Relaxed structures: B5AlN4P2

Biaxial strain was applied to B5AlN4P2 in the (0001) plane. Positive strain is tensile. Indices refer to the conventional cell of the ordered crystal (R3). The atoms and the rest of the lattice relaxed, so that the only stress is the imposed one.

B5AlN4P2 (R3), relaxed in HSE06 (VASP):
{"group": "R3", "cell": {"a": 4.933, "c": 15.107}, "sites": [["Al", "3a", 0, 0, 0.4794], ["B", "3a", 0, 0, 0.1575], ["B", "3a", 0, 0, 0.8025], ["B", "9b", 0.0533, 0.6764, 0.6778], ["N", "3a", 0, 0, 0.9827], ["N", "9b", 0.0013, 0.6173, 0.456], ["P", "3a", 0, 0, 0.2976], ["P", "3a", 0, 0, 0.6289]]}

B5AlN4P2 (R3), relaxed in rSCAN (VASP):
{"group": "R3", "cell": {"a": 4.939, "c": 15.165}, "sites": [["Al", "3a", 0, 0, 0.5206], ["B", "3a", 0, 0, 0.1973], ["B", "3a", 0, 0, 0.8425], ["B", "9b", 0.0097, 0.7194, 0.9895], ["N", "3a", 0, 0, 0.0165], ["N", "9b", 0.0506, 0.7152, 0.877], ["P", "3a", 0, 0, 0.3714], ["P", "3a", 0, 0, 0.7023]]}

B5AlN4P2 (R3), -1% biaxial strain in the (0001) plane, relaxed in HSE06 (VASP):
{"group": "R3", "cell": {"a": 4.884, "c": 15.193}, "sites": [["Al", "3a", 0, 0, 0.4805], ["B", "3a", 0, 0, 0.1571], ["B", "3a", 0, 0, 0.8016], ["B", "9b", 0.0519, 0.6753, 0.678], ["N", "3a", 0, 0, 0.9831], ["N", "9b", 0.0011, 0.6181, 0.4558], ["P", "3a", 0, 0, 0.2972], ["P", "3a", 0, 0, 0.6291]]}

B5AlN4P2 (R3), -1% biaxial strain in the (0001) plane, relaxed in PBEsol (Quantum ESPRESSO):
{"group": "R3", "cell": {"a": 4.902, "c": 14.992}, "sites": [["Al", "3a", 0, 0, 0.5225], ["B", "3a", 0, 0, 0.1938], ["B", "3a", 0, 0, 0.842], ["B", "9b", 0.0105, 0.7195, 0.9886], ["N", "3a", 0, 0, 0.0196], ["N", "9b", 0.0529, 0.7195, 0.8772], ["P", "3a", 0, 0, 0.3722], ["P", "3a", 0, 0, 0.7024]]}

B5AlN4P2 (R3), -1% biaxial strain in the (0001) plane, relaxed in r2SCAN (VASP):
{"group": "R3", "cell": {"a": 4.899, "c": 15.285}, "sites": [["Al", "3a", 0, 0, 0.4807], ["B", "3a", 0, 0, 0.1572], ["B", "3a", 0, 0, 0.8019], ["B", "9b", 0.051, 0.675, 0.6772], ["N", "3a", 0, 0, 0.9838], ["N", "9b", 0.0019, 0.6193, 0.4562], ["P", "3a", 0, 0, 0.2972], ["P", "3a", 0, 0, 0.6288]]}

B5AlN4P2 (R3), -1% biaxial strain in the (0001) plane, relaxed in rSCAN (VASP):
{"group": "R3", "cell": {"a": 4.89, "c": 15.254}, "sites": [["Al", "3a", 0, 0, 0.5195], ["B", "3a", 0, 0, 0.1982], ["B", "3a", 0, 0, 0.8429], ["B", "9b", 0.0084, 0.7179, 0.9894], ["N", "3a", 0, 0, 0.0161], ["N", "9b", 0.0495, 0.7143, 0.8771], ["P", "3a", 0, 0, 0.3712], ["P", "3a", 0, 0, 0.7027]]}

B5AlN4P2 (R3), -0.5% biaxial strain in the (0001) plane, relaxed in HSE06 (VASP):
{"group": "R3", "cell": {"a": 4.909, "c": 15.147}, "sites": [["Al", "3a", 0, 0, 0.48], ["B", "3a", 0, 0, 0.1573], ["B", "3a", 0, 0, 0.8021], ["B", "9b", 0.0526, 0.6759, 0.6779], ["N", "3a", 0, 0, 0.9828], ["N", "9b", 0.0012, 0.6177, 0.4559], ["P", "3a", 0, 0, 0.2974], ["P", "3a", 0, 0, 0.629]]}

B5AlN4P2 (R3), -0.5% biaxial strain in the (0001) plane, relaxed in PBEsol (Quantum ESPRESSO):
{"group": "R3", "cell": {"a": 4.927, "c": 14.928}, "sites": [["Al", "3a", 0, 0, 0.4767], ["B", "3a", 0, 0, 0.1582], ["B", "3a", 0, 0, 0.8073], ["B", "9b", 0.0537, 0.678, 0.6779], ["N", "3a", 0, 0, 0.9798], ["N", "9b", 0, 0.6131, 0.4562], ["P", "3a", 0, 0, 0.2978], ["P", "3a", 0, 0, 0.6277]]}

B5AlN4P2 (R3), -0.5% biaxial strain in the (0001) plane, relaxed in r2SCAN (VASP):
{"group": "R3", "cell": {"a": 4.924, "c": 15.242}, "sites": [["Al", "3a", 0, 0, 0.4801], ["B", "3a", 0, 0, 0.1574], ["B", "3a", 0, 0, 0.8023], ["B", "9b", 0.0518, 0.6756, 0.6772], ["N", "3a", 0, 0, 0.9836], ["N", "9b", 0.0021, 0.6189, 0.4563], ["P", "3a", 0, 0, 0.2974], ["P", "3a", 0, 0, 0.6287]]}

B5AlN4P2 (R3), -0.5% biaxial strain in the (0001) plane, relaxed in rSCAN (VASP):
{"group": "R3", "cell": {"a": 4.915, "c": 15.21}, "sites": [["Al", "3a", 0, 0, 0.52], ["B", "3a", 0, 0, 0.1978], ["B", "3a", 0, 0, 0.8427], ["B", "9b", 0.009, 0.7186, 0.9894], ["N", "3a", 0, 0, 0.0163], ["N", "9b", 0.0501, 0.7147, 0.877], ["P", "3a", 0, 0, 0.3713], ["P", "3a", 0, 0, 0.7025]]}

B5AlN4P2 (R3), +0.5% biaxial strain in the (0001) plane, relaxed in HSE06 (VASP):
{"group": "R3", "cell": {"a": 4.958, "c": 15.066}, "sites": [["Al", "3a", 0, 0, 0.5211], ["B", "3a", 0, 0, 0.1971], ["B", "3a", 0, 0, 0.8423], ["B", "9b", 0.0103, 0.7207, 0.9889], ["N", "3a", 0, 0, 0.0175], ["N", "9b", 0.0512, 0.7164, 0.8773], ["P", "3a", 0, 0, 0.3711], ["P", "3a", 0, 0, 0.7023]]}

B5AlN4P2 (R3), +0.5% biaxial strain in the (0001) plane, relaxed in PBEsol (Quantum ESPRESSO):
{"group": "R3", "cell": {"a": 4.977, "c": 14.737}, "sites": [["Al", "3a", 0, 0, 0.4746], ["B", "3a", 0, 0, 0.1586], ["B", "3a", 0, 0, 0.8112], ["B", "9b", 0.0555, 0.68, 0.6778], ["N", "3a", 0, 0, 0.9772], ["N", "9b", 0.0562, 0.7222, 0.7898], ["P", "3a", 0, 0, 0.2983], ["P", "3a", 0, 0, 0.6272]]}

B5AlN4P2 (R3), +0.5% biaxial strain in the (0001) plane, relaxed in r2SCAN (VASP):
{"group": "R3", "cell": {"a": 4.973, "c": 15.151}, "sites": [["Al", "3a", 0, 0, 0.521], ["B", "3a", 0, 0, 0.1968], ["B", "3a", 0, 0, 0.8422], ["B", "9b", 0.0102, 0.72, 0.9896], ["N", "3a", 0, 0, 0.0169], ["N", "9b", 0.0509, 0.7153, 0.8769], ["P", "3a", 0, 0, 0.3715], ["P", "3a", 0, 0, 0.7022]]}

B5AlN4P2 (R3), +0.5% biaxial strain in the (0001) plane, relaxed in rSCAN (VASP):
{"group": "R3", "cell": {"a": 4.964, "c": 15.12}, "sites": [["Al", "3a", 0, 0, 0.5212], ["B", "3a", 0, 0, 0.1968], ["B", "3a", 0, 0, 0.8422], ["B", "9b", 0.0103, 0.7201, 0.9895], ["N", "3a", 0, 0, 0.0168], ["N", "9b", 0.0511, 0.7156, 0.8769], ["P", "3a", 0, 0, 0.3715], ["P", "3a", 0, 0, 0.7021]]}

B5AlN4P2 (R3), +1% biaxial strain in the (0001) plane, relaxed in HSE06 (VASP):
{"group": "R3", "cell": {"a": 4.983, "c": 15.022}, "sites": [["Al", "3a", 0, 0, 0.5216], ["B", "3a", 0, 0, 0.1965], ["B", "3a", 0, 0, 0.8422], ["B", "9b", 0.011, 0.7214, 0.9889], ["N", "3a", 0, 0, 0.0178], ["N", "9b", 0.0517, 0.7169, 0.8773], ["P", "3a", 0, 0, 0.3712], ["P", "3a", 0, 0, 0.7021]]}

B5AlN4P2 (R3), +1% biaxial strain in the (0001) plane, relaxed in PBEsol (Quantum ESPRESSO):
{"group": "R3", "cell": {"a": 5.001, "c": 14.305}, "sites": [["Al", "3a", 0, 0, 0.5291], ["B", "3a", 0, 0, 0.1764], ["B", "3a", 0, 0, 0.841], ["B", "9b", 0.0167, 0.724, 0.9894], ["N", "3a", 0, 0, 0.0315], ["N", "9b", 0.0035, 0.6082, 0.543], ["P", "3a", 0, 0, 0.3737], ["P", "3a", 0, 0, 0.7013]]}

B5AlN4P2 (R3), +1% biaxial strain in the (0001) plane, relaxed in r2SCAN (VASP):
{"group": "R3", "cell": {"a": 4.998, "c": 15.103}, "sites": [["Al", "3a", 0, 0, 0.4784], ["B", "3a", 0, 0, 0.1581], ["B", "3a", 0, 0, 0.8038], ["B", "9b", 0.054, 0.6775, 0.6771], ["N", "3a", 0, 0, 0.9828], ["N", "9b", 0.0023, 0.6175, 0.4564], ["P", "3a", 0, 0, 0.298], ["P", "3a", 0, 0, 0.6284]]}

B5AlN4P2 (R3), +1% biaxial strain in the (0001) plane, relaxed in rSCAN (VASP):
{"group": "R3", "cell": {"a": 4.989, "c": 15.074}, "sites": [["Al", "3a", 0, 0, 0.5217], ["B", "3a", 0, 0, 0.1963], ["B", "3a", 0, 0, 0.842], ["B", "9b", 0.0109, 0.7209, 0.9895], ["N", "3a", 0, 0, 0.0171], ["N", "9b", 0.0516, 0.7161, 0.8769], ["P", "3a", 0, 0, 0.3716], ["P", "3a", 0, 0, 0.7019]]}

B5AlN4P2 (R3), +1% biaxial strain in the (0001) plane, other dimensions held, relaxed in HSE06 (VASP):
{"group": "R3", "cell": {"a": 4.983, "c": 15.115}, "sites": [["Al", "3a", 0, 0, 0.5208], ["B", "3a", 0, 0, 0.1977], ["B", "3a", 0, 0, 0.8425], ["B", "9b", 0.0104, 0.721, 0.9889], ["N", "3a", 0, 0, 0.0169], ["N", "9b", 0.051, 0.7159, 0.8774], ["P", "3a", 0, 0, 0.3709], ["P", "3a", 0, 0, 0.7022]]}

B5AlN4P2 (R3), +1% biaxial strain in the (0001) plane, other dimensions held, relaxed in PBEsol (Quantum ESPRESSO):
{"group": "R3", "cell": {"a": 5.001, "c": 14.855}, "sites": [["Al", "3a", 0, 0, 0.5244], ["B", "3a", 0, 0, 0.1915], ["B", "3a", 0, 0, 0.8417], ["B", "9b", 0.0128, 0.7222, 0.9889], ["N", "3a", 0, 0, 0.0207], ["N", "9b", 0.0548, 0.7215, 0.877], ["P", "3a", 0, 0, 0.3723], ["P", "3a", 0, 0, 0.7017]]}

B5AlN4P2 (R3), +1% biaxial strain in the (0001) plane, other dimensions held, relaxed in r2SCAN (VASP):
{"group": "R3", "cell": {"a": 4.998, "c": 15.197}, "sites": [["Al", "3a", 0, 0, 0.4792], ["B", "3a", 0, 0, 0.1577], ["B", "3a", 0, 0, 0.8027], ["B", "9b", 0.0537, 0.677, 0.6771], ["N", "3a", 0, 0, 0.9836], ["N", "9b", 0.0026, 0.6184, 0.4563], ["P", "3a", 0, 0, 0.2979], ["P", "3a", 0, 0, 0.6287]]}

B5AlN4P2 (R3), +1% biaxial strain in the (0001) plane, other dimensions held, relaxed in rSCAN (VASP):
{"group": "R3", "cell": {"a": 4.989, "c": 15.163}, "sites": [["Al", "3a", 0, 0, 0.521], ["B", "3a", 0, 0, 0.1973], ["B", "3a", 0, 0, 0.8424], ["B", "9b", 0.0104, 0.7205, 0.9896], ["N", "3a", 0, 0, 0.0163], ["N", "9b", 0.0511, 0.7152, 0.877], ["P", "3a", 0, 0, 0.3713], ["P", "3a", 0, 0, 0.7021]]}
